Orthorhombic Ir2NiAgAl4 from first principles

This crystal was derived from Ir2NiCuAl4 (Cmmm; itself made from NiAl by substitution) by replacing Cu by Ag.

We optimised the atoms and lattice with plane-wave PBEsol in VASP, keeping the symmetry. For comparison we relaxed it with the machine-learned potential SevenNet-0.

Computing times, on virtual CPUs of a shared server
Method | k-points | One run
PBEsol (VASP) | 7×7×12 | 2.3 min on 4 CPUs
r2SCAN (VASP) | 7×7×12 | 5.3 min on 16 CPUs
SevenNet-0 | n/a | under 1 s on 1 CPU
One run is the wall time to compute the 8-atom cell from scratch, at fixed geometry with those k-points, plus any analysis of its bands, orbitals and charges, which differs between methods.

The density of states is a broadened average over interpolated bands, and can be 20% or more from the value at the Fermi level itself. The properties listed below are for a state with no moment on Ni.

Property | Method and value
Formation energy (eV/atom) | PBEsol gives −0.632, SevenNet-0 gives −0.676
Volume per atom (Å³) | PBEsol gives 13.56, SevenNet-0 gives 14.11
Bulk modulus (GPa) | SevenNet-0 gives 157
Density of states at E_F (states/eV per atom) | PBEsol gives 0.32

It has no band gap in PBEsol, and the states at the Fermi level are mainly Ir d and Ni d.

At 0 K, SevenNet-0 finds a vibration that is very soft or unstable.

data_Ir2NiAgAl4
_symmetry_space_group_name_H-M 'Cmmm'
_symmetry_Int_Tables_number 65
_cell_length_a 6.05
_cell_length_b 12.254
_cell_length_c 2.927
_cell_angle_alpha 90
_cell_angle_beta 90
_cell_angle_gamma 90
loop_
_atom_site_label
_atom_site_fract_x
_atom_site_fract_y
_atom_site_fract_z
Al1 0.2741 0.1263 0.5
Ni1 0 0.5 0
Ag1 0 0 0
Ir1 0 0.239 0